Relaxed structures: SrSnO3

In SrSnO3, one Sr atom in 6 was replaced by Ca or Rb. All runs used one cell of 30 atoms, in which the atoms and the lattice relaxed.

SrSnO3 (Imma), relaxed in LDA (SIESTA):
{"group": "Imma", "cell": {"a": 5.675, "b": 8.017, "c": 5.765}, "sites": [["O", "4e", 0, 0.25, 0.9149], ["O", "8g", 0.25, 0.0487, 0.25], ["Sn", "4a", 0, 0, 0], ["Sr", "4e", 0, 0.25, 0.4903]]}

Ca substituting for Sr in SrSnO3 (Imma), 1 in 6, relaxed in r2SCAN (VASP):
{"group": "Imm2", "cell": {"a": 8.041, "b": 17.164, "c": 5.744}, "sites": [["Ca", "2a", 0, 0, 0.2649], ["O", "2a", 0, 0, 0.8455], ["O", "2b", 0, 0.5, 0.1703], ["O", "4d", 0, 0.1703, 0.1762], ["O", "4d", 0, 0.338, 0.8262], ["O", "8e", 0.1984, 0.0792, 0.4866], ["O", "8e", 0.2092, 0.4138, 0.4887], ["O", "8e", 0.2109, 0.2456, 0.5163], ["Sn", "4c", 0.249, 0, 0.7469], ["Sn", "8e", 0.2496, 0.166, 0.2518], ["Sr", "2b", 0, 0.5, 0.7361], ["Sr", "4d", 0, 0.163, 0.7453], ["Sr", "4d", 0, 0.3287, 0.2603]]}

Ca substituting for Sr in SrSnO3 (Imma), 1 in 6, relaxed in PBEsol (VASP):
{"group": "Imm2", "cell": {"a": 8.033, "b": 17.157, "c": 5.736}, "sites": [["Ca", "2b", 0, 0.5, 0.7338], ["O", "2a", 0, 0, 0.8365], ["O", "2b", 0, 0.5, 0.15], ["O", "4d", 0, 0.1601, 0.1674], ["O", "4d", 0, 0.328, 0.8288], ["O", "8e", 0.1938, 0.4214, 0.5162], ["O", "8e", 0.2063, 0.087, 0.5141], ["O", "8e", 0.2071, 0.2557, 0.4783], ["Sn", "4c", 0.2496, 0.5, 0.2545], ["Sn", "8e", 0.2499, 0.334, 0.7475], ["Sr", "2a", 0, 0, 0.2672], ["Sr", "4d", 0, 0.1727, 0.7374], ["Sr", "4d", 0, 0.3388, 0.2557]]}

Ca substituting for Sr in SrSnO3 (Imma), 1 in 6, relaxed in SG4 (VASP):
{"group": "Imm2", "cell": {"a": 8.033, "b": 17.157, "c": 5.738}, "sites": [["Ca", "2a", 0, 0, 0.2661], ["O", "2a", 0, 0, 0.8494], ["O", "2b", 0, 0.5, 0.1648], ["O", "4d", 0, 0.1716, 0.172], ["O", "4d", 0, 0.3393, 0.8314], ["O", "8e", 0.1947, 0.0787, 0.4844], ["O", "8e", 0.2067, 0.4132, 0.4866], ["O", "8e", 0.2078, 0.2447, 0.5203], ["Sn", "4c", 0.2494, 0, 0.7459], ["Sn", "8e", 0.2498, 0.166, 0.2523], ["Sr", "2b", 0, 0.5, 0.7336], ["Sr", "4d", 0, 0.1617, 0.7444], ["Sr", "4d", 0, 0.3276, 0.2621]]}

Ca substituting for Sr in SrSnO3 (Imma), 1 in 6, relaxed in LDA (SIESTA):
{"group": "Imm2", "cell": {"a": 7.993, "b": 17.066, "c": 5.719}, "sites": [["Ca", "2b", 0, 0.5, 0.7367], ["O", "2a", 0, 0, 0.8423], ["O", "2b", 0, 0.5, 0.1465], ["O", "4d", 0, 0.1566, 0.1617], ["O", "4d", 0, 0.3257, 0.8327], ["O", "8e", 0.1887, 0.4222, 0.5199], ["O", "8e", 0.2039, 0.2572, 0.4714], ["O", "8e", 0.2046, 0.0879, 0.5177], ["Sn", "4c", 0.25, 0, 0.7566], ["Sn", "8e", 0.2499, 0.166, 0.2463], ["Sr", "2a", 0, 0, 0.2703], ["Sr", "4d", 0, 0.1739, 0.7358], ["Sr", "4d", 0, 0.3409, 0.2545]]}

Rb substituting for Sr in SrSnO3 (Imma), 1 in 6, relaxed in r2SCAN (VASP):
{"group": "Imm2", "cell": {"a": 8.112, "b": 17.249, "c": 5.783}, "sites": [["O", "2a", 0, 0, 0.8106], ["O", "2b", 0, 0.5, 0.2148], ["O", "4d", 0, 0.1723, 0.1921], ["O", "4d", 0, 0.329, 0.8158], ["O", "8e", 0.2098, 0.0815, 0.4915], ["O", "8e", 0.2153, 0.2451, 0.5174], ["O", "8e", 0.2337, 0.4088, 0.4773], ["Rb", "2b", 0, 0.5, 0.7416], ["Sn", "4c", 0.2494, 0.5, 0.2465], ["Sn", "8e", 0.2492, 0.3333, 0.7523], ["Sr", "2a", 0, 0, 0.2514], ["Sr", "4d", 0, 0.1634, 0.7511], ["Sr", "4d", 0, 0.3302, 0.2582]]}

Rb substituting for Sr in SrSnO3 (Imma), 1 in 6, relaxed in PBEsol (VASP):
{"group": "Imm2", "cell": {"a": 8.103, "b": 17.211, "c": 5.782}, "sites": [["O", "2a", 0, 0, 0.7949], ["O", "2b", 0, 0.5, 0.1816], ["O", "4d", 0, 0.1703, 0.1736], ["O", "4d", 0, 0.327, 0.815], ["O", "8e", 0.2041, 0.4193, 0.5112], ["O", "8e", 0.2098, 0.256, 0.4782], ["O", "8e", 0.2296, 0.0926, 0.5269], ["Rb", "2a", 0, 0, 0.2614], ["Sn", "4c", 0.2489, 0, 0.7541], ["Sn", "8e", 0.2488, 0.1668, 0.2469], ["Sr", "2b", 0, 0.5, 0.7478], ["Sr", "4d", 0, 0.1713, 0.7388], ["Sr", "4d", 0, 0.3381, 0.2491]]}

Rb substituting for Sr in SrSnO3 (Imma), 1 in 6, relaxed in SG4 (VASP):
{"group": "Imm2", "cell": {"a": 8.103, "b": 17.225, "c": 5.783}, "sites": [["O", "2a", 0, 0, 0.8172], ["O", "2b", 0, 0.5, 0.208], ["O", "4d", 0, 0.1728, 0.1861], ["O", "4d", 0, 0.3292, 0.8242], ["O", "8e", 0.2053, 0.081, 0.4899], ["O", "8e", 0.2108, 0.2446, 0.5197], ["O", "8e", 0.2304, 0.4078, 0.4744], ["Rb", "2b", 0, 0.5, 0.7396], ["Sn", "4c", 0.2492, 0.5, 0.2462], ["Sn", "8e", 0.249, 0.3333, 0.7528], ["Sr", "2a", 0, 0, 0.2524], ["Sr", "4d", 0, 0.1626, 0.7509], ["Sr", "4d", 0, 0.3291, 0.2605]]}

Rb substituting for Sr in SrSnO3 (Imma), 1 in 6, relaxed in LDA (SIESTA):
{"group": "Imm2", "cell": {"a": 8.064, "b": 17.093, "c": 5.772}, "sites": [["O", "2a", 0, 0, 0.8021], ["O", "2b", 0, 0.5, 0.1764], ["O", "4d", 0, 0.171, 0.1672], ["O", "4d", 0, 0.3264, 0.8198], ["O", "8e", 0.1993, 0.4196, 0.5119], ["O", "8e", 0.2057, 0.2564, 0.4766], ["O", "8e", 0.2269, 0.0935, 0.5292], ["Rb", "2a", 0, 0, 0.2637], ["Sn", "4c", 0.2486, 0, 0.7543], ["Sn", "8e", 0.2486, 0.1667, 0.2462], ["Sr", "2b", 0, 0.5, 0.749], ["Sr", "4d", 0, 0.1723, 0.7371], ["Sr", "4d", 0, 0.3385, 0.2482]]}
